Relaxed structures from a DFT study of Ti on Ga's site in GaN (P63mc)

They can include metastable forms, forms that only their symmetry keeps from distorting, and reference structures, such as a clean host or a free molecule. Many lattices were held, and may come from another functional.

A supercell with the defect (35 Ga, 36 N and 1 Ti atoms, charge +1), relaxed in r2SCAN:
72
Lattice="9.567 0 0 4.7835 8.2853 0 0 0 10.3854" pbc="T T T"
Ga 3.213 1.853 0.008
Ga 6.354 1.853 0.008
Ga 4.783 4.603 0.002
Ga 7.95 4.618 0.008
Ga 11.184 4.618 0.008
Ga 6.38 7.338 0.008
Ga 12.754 7.338 0.008
Ga 9.567 7.365 0.007
N 9.567 1.841 1.913
N 3.19 1.842 1.956
N 6.377 1.842 1.956
N 4.783 4.603 1.955
N 7.971 4.603 1.956
N 11.163 4.603 1.956
N 6.378 7.363 1.956
N 9.567 7.364 1.958
N 12.756 7.363 1.956
Ga 1.615 0.909 2.604
Ga 4.784 0.917 2.603
Ga 7.952 0.908 2.604
Ga 3.193 3.684 2.603
Ga 6.374 3.684 2.603
Ga 9.567 3.706 2.604
Ga 4.783 6.44 2.603
Ga 7.975 6.446 2.603
Ga 11.158 6.446 2.603
N 1.592 0.922 4.55
N 4.783 0.92 4.555
N 7.975 0.922 4.55
N 3.189 3.682 4.554
N 6.378 3.682 4.554
N 9.567 3.68 4.55
N 4.784 6.444 4.554
N 7.973 6.444 4.555
N 11.161 6.444 4.555
Ga 3.192 1.844 5.19
Ga 6.375 1.844 5.19
Ga 9.567 1.841 5.188
Ga 4.783 4.603 5.193
Ga 7.969 4.604 5.19
Ga 11.165 4.604 5.19
Ga 6.377 7.36 5.19
Ga 9.567 7.364 5.194
Ga 12.757 7.36 5.19
N 4.783 4.603 7.149
N 9.567 7.364 7.15
N 3.19 1.842 7.15
N 6.377 1.842 7.15
N 9.567 1.841 7.156
N 7.971 4.603 7.15
N 11.163 4.603 7.15
N 6.378 7.363 7.15
N 12.756 7.363 7.15
Ga 1.603 0.915 7.757
Ga 4.783 0.918 7.783
Ga 7.964 0.915 7.757
Ga 3.192 3.684 7.784
Ga 6.375 3.684 7.784
Ga 9.567 3.692 7.757
Ga 4.783 6.441 7.784
Ga 7.975 6.445 7.783
Ga 11.159 6.445 7.783
N 1.588 0.925 9.749
N 4.783 0.918 9.742
N 7.979 0.925 9.749
N 3.189 3.682 9.743
N 6.378 3.682 9.743
N 9.567 3.675 9.749
N 4.783 6.445 9.743
N 7.975 6.446 9.742
N 11.159 6.445 9.742
Ti 9.567 1.841 10.363

A supercell with the defect (95 Ga, 96 N and 1 Ti atoms, charge +1), relaxed in r2SCAN:
192
Lattice="12.756 0 0 6.378 11.047 0 0 0 15.5782" pbc="T T T"
Ga 6.378 1.844 0.001
Ga 3.218 1.854 0.007
Ga 9.537 1.853 0.008
Ga 4.791 4.607 0.001
Ga 7.967 4.607 0.001
Ga 11.138 4.623 0.007
Ga 14.376 4.622 0.007
Ga 6.379 7.358 0.001
Ga 9.566 7.364 0.001
Ga 12.756 7.369 0.003
Ga 15.947 7.364 0.001
Ga 7.978 10.096 0.007
Ga 11.165 10.125 0.003
Ga 14.348 10.125 0.003
Ga 17.535 10.095 0.007
N 12.755 1.84 1.912
N 3.19 1.841 1.956
N 6.377 1.841 1.955
N 9.565 1.841 1.956
N 4.783 4.602 1.955
N 7.972 4.602 1.955
N 11.16 4.603 1.955
N 14.351 4.603 1.955
N 6.378 7.364 1.955
N 9.566 7.364 1.955
N 12.756 7.363 1.956
N 15.945 7.363 1.955
N 7.972 10.124 1.955
N 11.161 10.126 1.956
N 14.35 10.126 1.956
N 17.539 10.124 1.955
Ga 1.616 0.907 2.605
Ga 4.789 0.917 2.602
Ga 7.966 0.917 2.602
Ga 11.138 0.907 2.605
Ga 3.194 3.685 2.604
Ga 6.378 3.682 2.6
Ga 9.561 3.685 2.604
Ga 12.756 3.707 2.604
Ga 4.784 6.443 2.6
Ga 7.972 6.443 2.6
Ga 11.16 6.45 2.602
Ga 14.351 6.45 2.602
Ga 6.378 9.199 2.604
Ga 9.572 9.201 2.602
Ga 12.756 9.205 2.6
Ga 15.939 9.201 2.602
N 1.592 0.923 4.548
N 11.165 0.923 4.548
N 12.757 3.679 4.547
N 4.784 0.921 4.554
N 7.974 0.921 4.554
N 3.19 3.683 4.554
N 6.379 3.683 4.553
N 9.568 3.683 4.554
N 4.784 6.445 4.553
N 7.974 6.445 4.553
N 11.163 6.444 4.554
N 14.351 6.444 4.554
N 6.379 9.207 4.554
N 9.568 9.207 4.554
N 12.757 9.206 4.553
N 15.946 9.207 4.554
Ga 3.192 1.843 5.197
Ga 6.379 1.843 5.196
Ga 9.566 1.843 5.197
Ga 12.757 1.842 5.198
Ga 4.786 4.604 5.196
Ga 7.972 4.604 5.196
Ga 11.16 4.605 5.197
Ga 14.354 4.605 5.197
Ga 6.379 7.363 5.196
Ga 9.567 7.365 5.196
Ga 12.757 7.366 5.196
Ga 15.947 7.365 5.196
Ga 7.973 10.124 5.197
Ga 11.163 10.127 5.196
Ga 14.351 10.127 5.196
Ga 17.541 10.124 5.197
N 3.187 1.84 7.15
N 6.377 1.841 7.15
N 9.568 1.84 7.15
N 12.755 1.841 7.151
N 4.783 4.602 7.15
N 7.972 4.602 7.15
N 11.162 4.602 7.15
N 14.349 4.602 7.15
N 6.377 7.364 7.15
N 9.566 7.364 7.15
N 12.755 7.364 7.151
N 15.944 7.364 7.15
N 7.972 10.127 7.15
N 11.161 10.126 7.151
N 14.35 10.126 7.15
N 17.539 10.127 7.15
Ga 1.594 0.92 7.791
Ga 4.784 0.92 7.789
Ga 7.971 0.92 7.789
Ga 11.16 0.92 7.791
Ga 3.189 3.682 7.789
Ga 6.377 3.682 7.789
Ga 9.566 3.682 7.789
Ga 12.755 3.683 7.791
Ga 4.783 6.444 7.789
Ga 7.972 6.444 7.789
Ga 11.161 6.445 7.789
Ga 14.35 6.445 7.789
Ga 6.377 9.205 7.789
Ga 9.567 9.205 7.789
Ga 12.755 9.205 7.789
Ga 15.943 9.205 7.789
N 4.784 0.921 9.746
N 7.973 0.921 9.746
N 3.19 3.684 9.747
N 6.379 3.683 9.746
N 9.567 3.684 9.747
N 4.784 6.445 9.746
N 7.973 6.445 9.746
N 11.162 6.445 9.747
N 14.351 6.445 9.746
N 6.379 9.206 9.747
N 9.568 9.207 9.747
N 12.757 9.207 9.746
N 15.945 9.207 9.747
N 1.595 0.921 9.751
N 11.162 0.921 9.751
N 12.757 3.683 9.751
Ga 3.193 1.843 10.38
Ga 6.378 1.843 10.382
Ga 9.564 1.843 10.38
Ga 12.756 1.842 10.378
Ga 4.786 4.605 10.382
Ga 7.972 4.605 10.382
Ga 11.159 4.606 10.38
Ga 14.354 4.606 10.38
Ga 6.379 7.364 10.382
Ga 9.567 7.365 10.383
Ga 12.757 7.367 10.382
Ga 15.946 7.365 10.382
Ga 7.974 10.124 10.38
Ga 11.163 10.127 10.382
Ga 14.35 10.127 10.382
Ga 17.539 10.124 10.38
N 3.19 1.842 12.344
N 6.377 1.841 12.341
N 9.563 1.842 12.344
N 4.783 4.603 12.341
N 7.971 4.603 12.341
N 11.159 4.604 12.345
N 14.352 4.604 12.344
N 6.377 7.364 12.341
N 9.566 7.364 12.342
N 12.755 7.364 12.341
N 15.944 7.364 12.341
N 7.972 10.124 12.345
N 11.161 10.126 12.341
N 14.349 10.126 12.341
N 17.538 10.123 12.344
N 12.754 1.84 12.352
Ga 1.604 0.915 12.948
Ga 11.15 0.914 12.948
Ga 12.756 3.693 12.948
Ga 4.787 0.918 12.976
Ga 7.967 0.918 12.976
Ga 3.193 3.685 12.977
Ga 6.377 3.682 12.978
Ga 9.561 3.685 12.977
Ga 4.783 6.444 12.978
Ga 7.971 6.444 12.978
Ga 11.161 6.449 12.977
Ga 14.35 6.449 12.976
Ga 6.377 9.2 12.977
Ga 9.57 9.203 12.977
Ga 12.755 9.205 12.978
Ga 15.939 9.203 12.976
N 1.589 0.928 14.942
N 4.784 0.919 14.936
N 7.972 0.919 14.936
N 11.166 0.924 14.943
N 3.191 3.684 14.936
N 6.379 3.682 14.936
N 9.567 3.683 14.937
N 12.759 3.673 14.942
N 4.783 6.445 14.937
N 7.974 6.445 14.936
N 11.164 6.446 14.936
N 14.349 6.446 14.936
N 6.379 9.206 14.937
N 9.57 9.207 14.936
N 12.756 9.206 14.937
N 15.943 9.206 14.936
Ti 12.754 1.84 15.555

A supercell with the defect (35 Ga, 36 N and 1 Ti atoms, charge +1), relaxed in HSE06 with r2SCAN's correction to the forces for the k-mesh:
72
Lattice="9.5511 0 0 4.7755 8.2715 0 0 0 10.3603" pbc="T T T"
Ga 3.21 1.853 0.009
Ga 6.345 1.853 0.009
Ga 4.778 4.598 0.001
Ga 7.938 4.613 0.008
Ga 11.168 4.612 0.008
Ga 6.371 7.328 0.008
Ga 12.736 7.327 0.008
Ga 9.553 7.355 0.006
N 9.548 1.836 1.905
N 3.182 1.837 1.952
N 6.364 1.837 1.952
N 4.773 4.593 1.951
N 7.955 4.594 1.952
N 11.142 4.593 1.952
N 6.364 7.348 1.952
N 12.732 7.348 1.952
N 9.548 7.35 1.954
Ga 1.612 0.904 2.596
Ga 4.773 0.914 2.597
Ga 7.935 0.904 2.596
Ga 3.185 3.676 2.596
Ga 6.361 3.676 2.597
Ga 9.549 3.7 2.596
Ga 4.773 6.427 2.597
Ga 7.96 6.433 2.597
Ga 11.138 6.433 2.597
N 1.593 0.923 4.539
N 4.778 0.921 4.545
N 7.964 0.923 4.539
N 3.187 3.679 4.544
N 6.37 3.679 4.544
N 9.554 3.676 4.539
N 4.778 6.436 4.544
N 7.962 6.436 4.545
N 11.146 6.436 4.545
Ga 3.189 1.843 5.177
Ga 6.367 1.843 5.177
Ga 9.554 1.84 5.172
Ga 4.778 4.598 5.18
Ga 7.958 4.599 5.177
Ga 11.149 4.599 5.177
Ga 6.369 7.351 5.177
Ga 9.554 7.355 5.181
Ga 12.738 7.351 5.177
N 3.182 1.836 7.135
N 6.364 1.836 7.135
N 9.549 1.836 7.138
N 4.773 4.593 7.133
N 7.956 4.593 7.135
N 11.141 4.593 7.135
N 6.365 7.35 7.135
N 12.732 7.35 7.135
N 9.549 7.35 7.134
Ga 1.598 0.913 7.737
Ga 7.949 0.913 7.737
Ga 9.549 3.684 7.737
Ga 4.773 0.914 7.763
Ga 3.184 3.676 7.765
Ga 6.363 3.676 7.765
Ga 4.773 6.429 7.765
Ga 7.959 6.433 7.763
Ga 11.138 6.433 7.763
N 1.583 0.928 9.73
N 4.778 0.919 9.72
N 7.974 0.928 9.73
N 3.186 3.679 9.721
N 6.37 3.679 9.721
N 9.553 3.665 9.73
N 4.778 6.436 9.721
N 7.964 6.437 9.721
N 11.143 6.437 9.72
Ti 9.553 1.84 10.339

A supercell with the defect (35 Ga, 36 N and 1 Ti atoms, charge +1), relaxed in PBEsol with r2SCAN's correction to the forces for the k-mesh:
72
Lattice="9.5416 0 0 4.7708 8.2633 0 0 0 10.3637" pbc="T T T"
Ga 3.206 1.851 0.01
Ga 6.34 1.851 0.01
Ga 4.774 4.593 0.003
Ga 7.932 4.608 0.009
Ga 11.157 4.607 0.009
Ga 6.365 7.321 0.009
Ga 9.545 7.348 0.007
Ga 12.723 7.321 0.009
N 9.538 1.833 1.907
N 3.179 1.835 1.952
N 6.357 1.835 1.952
N 4.768 4.588 1.951
N 7.947 4.589 1.952
N 11.13 4.588 1.952
N 6.358 7.341 1.952
N 9.539 7.342 1.953
N 12.719 7.341 1.952
Ga 1.608 0.904 2.598
Ga 4.768 0.912 2.599
Ga 7.927 0.904 2.598
Ga 3.181 3.672 2.598
Ga 6.355 3.673 2.599
Ga 9.538 3.694 2.598
Ga 4.768 6.421 2.598
Ga 7.952 6.427 2.599
Ga 11.126 6.426 2.599
N 1.591 0.922 4.54
N 4.774 0.921 4.545
N 7.957 0.922 4.54
N 3.184 3.675 4.545
N 6.364 3.675 4.545
N 9.545 3.673 4.54
N 4.774 6.429 4.545
N 7.955 6.43 4.545
N 11.135 6.43 4.545
Ga 3.186 1.841 5.18
Ga 6.361 1.841 5.18
Ga 9.544 1.839 5.177
Ga 4.774 4.593 5.183
Ga 7.951 4.595 5.18
Ga 11.138 4.594 5.18
Ga 6.363 7.344 5.18
Ga 9.545 7.348 5.184
Ga 12.726 7.344 5.18
N 3.179 1.834 7.136
N 6.357 1.834 7.136
N 9.539 1.833 7.14
N 4.768 4.588 7.134
N 7.948 4.589 7.136
N 11.13 4.588 7.136
N 6.358 7.342 7.136
N 9.539 7.343 7.135
N 12.719 7.341 7.135
Ga 1.596 0.911 7.743
Ga 7.94 0.911 7.743
Ga 9.539 3.68 7.743
Ga 4.768 0.913 7.767
Ga 3.18 3.672 7.768
Ga 6.356 3.672 7.768
Ga 4.768 6.422 7.768
Ga 7.951 6.426 7.767
Ga 11.127 6.426 7.767
N 1.586 0.926 9.73
N 4.774 0.918 9.722
N 7.961 0.925 9.73
N 3.184 3.675 9.722
N 6.364 3.675 9.722
N 9.545 3.666 9.73
N 4.774 6.43 9.722
N 7.957 6.431 9.722
N 11.132 6.431 9.722
Ti 9.543 1.839 10.342
